Relaxed structures: La6Pd6Ag6Al11Ga

A second Ga atom was put on Al sites at different distances from the first, in Ga-doped LaPdAgAl2. All runs used one cell of 30 atoms, in which the atoms and the lattice relaxed.

La6Pd6Ag6Al11Ga (Cmm2), relaxed in r2SCAN:
{"group": "Cmm2", "cell": {"a": 6.172, "b": 18.735, "c": 10.67}, "sites": [["Ag", "2a", 0, 0, 0.6259], ["Ag", "2b", 0, 0.5, 0.3661], ["Ag", "4e", 0, 0.168, 0.3596], ["Ag", "4e", 0, 0.332, 0.6434], ["Al", "2b", 0, 0.5, 0.1184], ["Al", "4c", 0.25, 0.25, 0.5012], ["Al", "4e", 0, 0.1647, 0.1122], ["Al", "4e", 0, 0.3353, 0.8909], ["Al", "8f", 0.2464, 0.4131, 0.4997], ["Ga", "2a", 0, 0, 0.8718], ["La", "2a", 0, 0, 0.2504], ["La", "2b", 0, 0.5, 0.7532], ["La", "4e", 0, 0.1659, 0.7594], ["La", "4e", 0, 0.3334, 0.2406], ["Pd", "4c", 0.25, 0.25, 0.0007], ["Pd", "8f", 0.2479, 0.0805, 0.9999]]}

La6Pd6Ag6Al11Ga (Cmm2), relaxed in PBEsol:
{"group": "Cmm2", "cell": {"a": 6.134, "b": 18.604, "c": 10.52}, "sites": [["Ag", "2a", 0, 0, 0.6255], ["Ag", "2b", 0, 0.5, 0.3669], ["Ag", "4e", 0, 0.168, 0.3603], ["Ag", "4e", 0, 0.332, 0.6426], ["Al", "2b", 0, 0.5, 0.1211], ["Al", "4c", 0.25, 0.25, 0.5011], ["Al", "4e", 0, 0.1647, 0.1145], ["Al", "4e", 0, 0.3354, 0.8886], ["Al", "8f", 0.2466, 0.4132, 0.4996], ["Ga", "2a", 0, 0, 0.8696], ["La", "2a", 0, 0, 0.2497], ["La", "2b", 0, 0.5, 0.754], ["La", "4e", 0, 0.1659, 0.7605], ["La", "4e", 0, 0.3334, 0.2396], ["Pd", "4c", 0.25, 0.25, 0.0007], ["Pd", "8f", 0.2477, 0.0803, 0.9998]]}

La6Pd6Ag6Al11Ga (Cmm2), relaxed in r2SCAN+D3(BJ):
{"group": "Cmm2", "cell": {"a": 6.133, "b": 18.609, "c": 10.614}, "sites": [["Ag", "2a", 0, 0, 0.6255], ["Ag", "2b", 0, 0.5, 0.3663], ["Ag", "4e", 0, 0.1681, 0.3595], ["Ag", "4e", 0, 0.3319, 0.6436], ["Al", "2b", 0, 0.5, 0.1197], ["Al", "4c", 0.25, 0.25, 0.5012], ["Al", "4e", 0, 0.1646, 0.1131], ["Al", "4e", 0, 0.3355, 0.89], ["Al", "8f", 0.2463, 0.413, 0.4997], ["Ga", "2a", 0, 0, 0.8705], ["La", "2a", 0, 0, 0.2512], ["La", "2b", 0, 0.5, 0.7524], ["La", "4e", 0, 0.1659, 0.7591], ["La", "4e", 0, 0.3334, 0.2409], ["Pd", "4c", 0.25, 0.25, 0.0007], ["Pd", "8f", 0.2478, 0.0804, 0.9999]]}

La3Pd3Ag3Al5Ga (Cm), close pair, relaxed in r2SCAN:
{"group": "Cm", "cell": {"a": 18.691, "b": 6.171, "c": 10.684, "beta": 90.02}, "sites": [["Ag", "2a", 0, 0, 0.6433], ["Ag", "2a", 0.1657, 0, 0.3601], ["Ag", "2a", 0.1658, 0.5, 0.6295], ["Ag", "2a", 0.3342, 0.5, 0.3703], ["Ag", "2a", 0.3343, 0, 0.6401], ["Ag", "2a", 0.4999, 0, 0.3567], ["Al", "2a", 0.0002, 0, 0.8907], ["Al", "2a", 0.1677, 0, 0.1132], ["Al", "2a", 0.3323, 0, 0.8869], ["Al", "2a", 0.4999, 0, 0.1093], ["Al", "4b", 0.081, 0.2466, 0.4986], ["Al", "4b", 0.2501, 0.2431, 0.5], ["Al", "4b", 0.4189, 0.2467, 0.5014], ["Ga", "2a", 0.1683, 0.5, 0.875], ["Ga", "2a", 0.3316, 0.5, 0.1248], ["La", "2a", 0.0006, 0.5, 0.7608], ["La", "2a", 0.1668, 0, 0.7574], ["La", "2a", 0.1674, 0.5, 0.246], ["La", "2a", 0.3327, 0.5, 0.7543], ["La", "2a", 0.3332, 0, 0.2424], ["La", "2a", 0.4994, 0.5, 0.2392], ["Pd", "4b", 0.0854, 0.2525, 0.9991], ["Pd", "4b", 0.25, 0.2524, 0], ["Pd", "4b", 0.4147, 0.2524, 0.0008]]}

La3Pd3Ag3Al5Ga (Cm), close pair, relaxed in PBEsol:
{"group": "Cm", "cell": {"a": 18.546, "b": 6.131, "c": 10.547, "beta": 90.01}, "sites": [["Ag", "2a", 0.1657, 0, 0.3707], ["Ag", "2a", 0.1657, 0.5, 0.6392], ["Ag", "2a", 0.3343, 0.5, 0.3606], ["Ag", "2a", 0.3343, 0, 0.6295], ["Ag", "2a", 0.5, 0.5, 0.643], ["Ag", "2a", 0.5, 0, 0.357], ["Al", "2a", 0, 0, 0.8887], ["Al", "2a", 0.0001, 0.5, 0.1113], ["Al", "2a", 0.1679, 0.5, 0.8842], ["Al", "2a", 0.3321, 0.5, 0.1156], ["Al", "4b", 0.081, 0.2532, 0.5015], ["Al", "4b", 0.2501, 0.2563, 0.5], ["Al", "4b", 0.419, 0.2532, 0.4985], ["Ga", "2a", 0.1683, 0, 0.1271], ["Ga", "2a", 0.3317, 0, 0.8731], ["La", "2a", 0.0007, 0, 0.2379], ["La", "2a", 0.1667, 0.5, 0.2418], ["La", "2a", 0.1674, 0, 0.7549], ["La", "2a", 0.3326, 0, 0.2449], ["La", "2a", 0.3333, 0.5, 0.7583], ["La", "2a", 0.4993, 0, 0.7621], ["Pd", "4b", 0.0856, 0.2478, 0.0009], ["Pd", "4b", 0.2499, 0.2466, 0], ["Pd", "4b", 0.4144, 0.2479, 0.9991]]}

La3Pd3Ag3Al5Ga (P1), middle pair, relaxed in r2SCAN:
30
Lattice="4.3582 4.3585 -0.0001 -4.4687 8.8275 0.0017 -0.0015 0.0012 10.6353" pbc="T T T"
Pd -0.032 4.389 0.008
Pd 2.153 6.566 0.008
Pd -4.406 8.787 0.001
Al 0.028 2.158 1.184
Al -0.093 6.633 1.162
Al -0.101 10.992 1.291
La -2.234 4.415 2.533
La 2.174 4.38 2.562
La -2.287 8.808 2.714
Ag -0.045 2.24 3.817
Ag -0.026 6.569 3.791
Ag -0.082 10.974 3.937
Al 2.131 2.272 5.315
Al -0.047 4.407 5.332
Ga 4.26 4.413 5.314
Al -2.172 6.504 5.316
Al 2.126 6.59 5.331
Al 0.017 8.727 5.316
Ag -2.264 8.805 6.609
Ag -2.213 4.387 6.875
Ag 2.115 4.407 6.861
La -0.09 11.001 7.965
La -0.012 2.176 8.07
La -0.066 6.603 8.105
Ga -2.276 8.817 9.239
Al 2.2 4.331 9.491
Al 2.082 8.811 9.504
Pd -2.307 6.681 10.634
Pd -0.144 8.843 10.634
Pd -2.249 10.944 10.635

La3Pd3Ag3Al5Ga (P1), middle pair, relaxed in PBEsol:
30
Lattice="4.3308 4.3312 0.0006 -4.4275 8.7591 0.0009 0.0003 0.0011 10.4988" pbc="T T T"
Pd -0.029 4.358 0.008
Pd 2.145 6.52 0.008
Al 0.029 2.146 1.196
Al -0.082 6.582 1.177
Al -0.087 10.91 1.298
La -2.212 4.38 2.496
La 2.162 4.351 2.523
La -2.26 8.741 2.667
Ag -0.04 2.221 3.777
Ag -0.02 6.522 3.755
Ag -0.071 10.897 3.885
Al 2.123 2.248 5.246
Ga 4.245 4.38 5.245
Al -2.161 6.466 5.246
Al 0.017 8.672 5.247
Al -0.04 4.373 5.263
Al 2.122 6.541 5.263
Ag -2.239 8.739 6.53
Ag -2.192 4.353 6.774
Ag 2.108 4.376 6.76
La -0.078 10.922 7.876
La -0.009 2.161 7.974
La -0.058 6.555 8.006
Ga -2.25 8.751 9.1
Al 2.186 4.304 9.34
Al 2.078 8.748 9.355
Pd -2.278 6.633 10.497
Pd -4.366 8.721 10.499
Pd -0.135 8.776 10.496
Pd -2.22 10.862 10.497

La3Pd3Ag3Al5Ga (P2), far pair, relaxed in r2SCAN:
{"group": "P2", "cell": {"a": 6.177, "b": 10.665, "c": 9.853, "beta": 108.26}, "sites": [["Ag", "1b", 0, 0.3698, 0.5], ["Ag", "1d", 0.5, 0.6382, 0.5], ["Ag", "2e", 0.1678, 0.6387, 0.8336], ["Ag", "2e", 0.3346, 0.3582, 0.1664], ["Al", "1c", 0.5, 0.499, 0], ["Al", "1d", 0.5, 0.8849, 0.5], ["Al", "2e", 0.1662, 0.8863, 0.8317], ["Al", "2e", 0.1697, 0.5003, 0.3318], ["Al", "2e", 0.3346, 0.1107, 0.1683], ["Al", "2e", 0.3384, 0.5004, 0.6696], ["Ga", "1a", 0, 0.4987, 0], ["Ga", "1b", 0, 0.1245, 0.5], ["La", "1b", 0, 0.7532, 0.5], ["La", "1d", 0.5, 0.2435, 0.5], ["La", "2e", 0.1646, 0.2434, 0.8326], ["La", "2e", 0.3316, 0.7567, 0.1662], ["Pd", "1a", 0, 0.9993, 0], ["Pd", "1c", 0.5, 0.9992, 0], ["Pd", "2e", 0.1661, 0.0001, 0.3358], ["Pd", "2e", 0.3301, 0.0001, 0.664]]}

La3Pd3Ag3Al5Ga (P2), far pair, relaxed in PBEsol:
{"group": "P2", "cell": {"a": 6.136, "b": 10.523, "c": 9.779, "beta": 108.28}, "sites": [["Ag", "1b", 0, 0.3704, 0.5], ["Ag", "1d", 0.5, 0.637, 0.5], ["Ag", "2e", 0.1678, 0.6383, 0.834], ["Ag", "2e", 0.3342, 0.3588, 0.1661], ["Al", "1c", 0.5, 0.499, 0], ["Al", "1d", 0.5, 0.882, 0.5], ["Al", "2e", 0.1663, 0.884, 0.8315], ["Al", "2e", 0.1689, 0.5005, 0.3311], ["Al", "2e", 0.3349, 0.1131, 0.1685], ["Al", "2e", 0.3382, 0.5005, 0.6699], ["Ga", "1a", 0, 0.4987, 0], ["Ga", "1b", 0, 0.1268, 0.5], ["La", "1b", 0, 0.7537, 0.5], ["La", "1d", 0.5, 0.2429, 0.5], ["La", "2e", 0.1645, 0.2422, 0.8325], ["La", "2e", 0.3315, 0.7578, 0.1661], ["Pd", "1a", 0, 0.9993, 0], ["Pd", "1c", 0.5, 0.9992, 0], ["Pd", "2e", 0.1661, 0.0001, 0.3362], ["Pd", "2e", 0.3296, 0.0002, 0.6635]]}

La3Pd3Ag3Al5Ga (P2), far pair, relaxed in r2SCAN+D3(BJ):
{"group": "P2", "cell": {"a": 6.138, "b": 10.611, "c": 9.786, "beta": 108.27}, "sites": [["Ag", "1b", 0, 0.3699, 0.5], ["Ag", "1d", 0.5, 0.6382, 0.5], ["Ag", "2e", 0.1678, 0.6388, 0.8337], ["Ag", "2e", 0.3345, 0.3581, 0.1663], ["Al", "1c", 0.5, 0.4989, 0], ["Al", "1d", 0.5, 0.8838, 0.5], ["Al", "2e", 0.1662, 0.8853, 0.8316], ["Al", "2e", 0.1697, 0.5004, 0.3316], ["Al", "2e", 0.3347, 0.1117, 0.1683], ["Al", "2e", 0.3386, 0.5004, 0.6697], ["Ga", "1a", 0, 0.4987, 0], ["Ga", "1b", 0, 0.1256, 0.5], ["La", "1b", 0, 0.7527, 0.5], ["La", "1d", 0.5, 0.244, 0.5], ["La", "2e", 0.1645, 0.2438, 0.8325], ["La", "2e", 0.3315, 0.7563, 0.1662], ["Pd", "1a", 0, 0.9993, 0], ["Pd", "1c", 0.5, 0.9992, 0], ["Pd", "2e", 0.166, 0.0001, 0.3358], ["Pd", "2e", 0.33, 0.0001, 0.6639]]}

LaPdAgAl2 (Cmm2), relaxed in r2SCAN:
{"group": "Cmm2", "cell": {"a": 6.182, "b": 18.737, "c": 10.663}, "sites": [["Ag", "2a", 0, 0, 0.6382], ["Ag", "2b", 0, 0.5, 0.3618], ["Ag", "4e", 0, 0.1666, 0.3619], ["Ag", "4e", 0, 0.3333, 0.6382], ["Al", "2a", 0, 0, 0.886], ["Al", "2b", 0, 0.5, 0.1139], ["Al", "4c", 0.25, 0.25, 0.5], ["Al", "4e", 0, 0.1667, 0.1141], ["Al", "4e", 0, 0.3333, 0.886], ["Al", "8f", 0.2499, 0.4167, 0.5], ["La", "2a", 0, 0, 0.2439], ["La", "2b", 0, 0.5, 0.7561], ["La", "4e", 0, 0.1667, 0.7561], ["La", "4e", 0, 0.3333, 0.2439], ["Pd", "4c", 0.25, 0.25, 0], ["Pd", "8f", 0.2499, 0.0834, 0]]}

LaPdAgAl2 (Cmm2), relaxed in PBEsol:
{"group": "Cmm2", "cell": {"a": 6.144, "b": 18.609, "c": 10.512}, "sites": [["Ag", "2a", 0, 0, 0.637], ["Ag", "2b", 0, 0.5, 0.3629], ["Ag", "4e", 0, 0.1667, 0.3624], ["Ag", "4e", 0, 0.3333, 0.6376], ["Al", "2a", 0, 0, 0.883], ["Al", "2b", 0, 0.5, 0.1169], ["Al", "4c", 0.25, 0.25, 0.5], ["Al", "4e", 0, 0.1666, 0.1164], ["Al", "4e", 0, 0.3335, 0.8837], ["Al", "8f", 0.2499, 0.4165, 0.5], ["La", "2a", 0, 0, 0.2432], ["La", "2b", 0, 0.5, 0.7568], ["La", "4e", 0, 0.1667, 0.7572], ["La", "4e", 0, 0.3333, 0.2427], ["Pd", "4c", 0.25, 0.25, 0], ["Pd", "8f", 0.25, 0.0832, 0]]}
